Relaxed structures: CrSSe

Biaxial strain was applied to CrSSe in the (0001) plane. Positive strain is tensile. The atoms and the rest of the lattice relaxed, so that the only stress is the imposed one.

CrSSe (P3m1), spin-polarized, unstable to distortion according to a learned potential, relaxed in rev-vdW-DF2 (VASP):
{"group": "P3m1", "cell": {"a": 3.391, "c": 22.005}, "sites": [["Cr", "1b", "1/3", "2/3", 0.2462], ["Cr", "1b", "1/3", "2/3", 0.4983], ["Cr", "1b", "1/3", "2/3", 0.7487], ["Cr", "1b", "1/3", "2/3", 0.9972], ["S", "1a", 0, 0, 0.1896], ["S", "1a", 0, 0, 0.4418], ["S", "1a", 0, 0, 0.6893], ["S", "1c", "2/3", "1/3", 0.8084], ["Se", "1a", 0, 0, 0.9293], ["Se", "1c", "2/3", "1/3", 0.0652], ["Se", "1c", "2/3", "1/3", 0.3172], ["Se", "1c", "2/3", "1/3", 0.5689]]}

CrSSe (P3m1), -0.5% biaxial strain in the (0001) plane, spin-polarized, relaxed in rev-vdW-DF2 (VASP):
{"group": "P3m1", "cell": {"a": 3.374, "c": 22.112}, "sites": [["Cr", "1b", "1/3", "2/3", 0.246], ["Cr", "1b", "1/3", "2/3", 0.4982], ["Cr", "1b", "1/3", "2/3", 0.7489], ["Cr", "1b", "1/3", "2/3", 0.9972], ["S", "1a", 0, 0, 0.1894], ["S", "1a", 0, 0, 0.4417], ["S", "1a", 0, 0, 0.6894], ["S", "1c", "2/3", "1/3", 0.8087], ["Se", "1a", 0, 0, 0.9293], ["Se", "1c", "2/3", "1/3", 0.0652], ["Se", "1c", "2/3", "1/3", 0.317], ["Se", "1c", "2/3", "1/3", 0.5689]]}

CrSSe (P3m1), +0.5% biaxial strain in the (0001) plane, spin-polarized, relaxed in rev-vdW-DF2 (VASP):
{"group": "P3m1", "cell": {"a": 3.408, "c": 21.898}, "sites": [["Cr", "1b", "1/3", "2/3", 0.2463], ["Cr", "1b", "1/3", "2/3", 0.4983], ["Cr", "1b", "1/3", "2/3", 0.7487], ["Cr", "1b", "1/3", "2/3", 0.9972], ["S", "1a", 0, 0, 0.1897], ["S", "1a", 0, 0, 0.4419], ["S", "1a", 0, 0, 0.6894], ["S", "1c", "2/3", "1/3", 0.8083], ["Se", "1a", 0, 0, 0.9293], ["Se", "1c", "2/3", "1/3", 0.0651], ["Se", "1c", "2/3", "1/3", 0.3171], ["Se", "1c", "2/3", "1/3", 0.5688]]}

CrSSe (P3m1), +1% biaxial strain in the (0001) plane, spin-polarized, relaxed in rev-vdW-DF2 (VASP):
{"group": "P3m1", "cell": {"a": 3.425, "c": 21.791}, "sites": [["Cr", "1b", "1/3", "2/3", 0.2463], ["Cr", "1b", "1/3", "2/3", 0.4982], ["Cr", "1b", "1/3", "2/3", 0.7487], ["Cr", "1b", "1/3", "2/3", 0.9972], ["S", "1a", 0, 0, 0.1898], ["S", "1a", 0, 0, 0.4419], ["S", "1a", 0, 0, 0.6895], ["S", "1c", "2/3", "1/3", 0.8082], ["Se", "1a", 0, 0, 0.9294], ["Se", "1c", "2/3", "1/3", 0.065], ["Se", "1c", "2/3", "1/3", 0.3171], ["Se", "1c", "2/3", "1/3", 0.5687]]}

CrSSe (P3m1), +1% biaxial strain in the (0001) plane, other dimensions held, spin-polarized, relaxed in rev-vdW-DF2 (VASP):
{"group": "P3m1", "cell": {"a": 3.425, "c": 22.006}, "sites": [["Cr", "1b", "1/3", "2/3", 0.2462], ["Cr", "1b", "1/3", "2/3", 0.4984], ["Cr", "1b", "1/3", "2/3", 0.7487], ["Cr", "1b", "1/3", "2/3", 0.997], ["S", "1a", 0, 0, 0.1903], ["S", "1a", 0, 0, 0.4427], ["S", "1a", 0, 0, 0.6899], ["S", "1c", "2/3", "1/3", 0.8078], ["Se", "1a", 0, 0, 0.9296], ["Se", "1c", "2/3", "1/3", 0.0644], ["Se", "1c", "2/3", "1/3", 0.3166], ["Se", "1c", "2/3", "1/3", 0.5685]]}
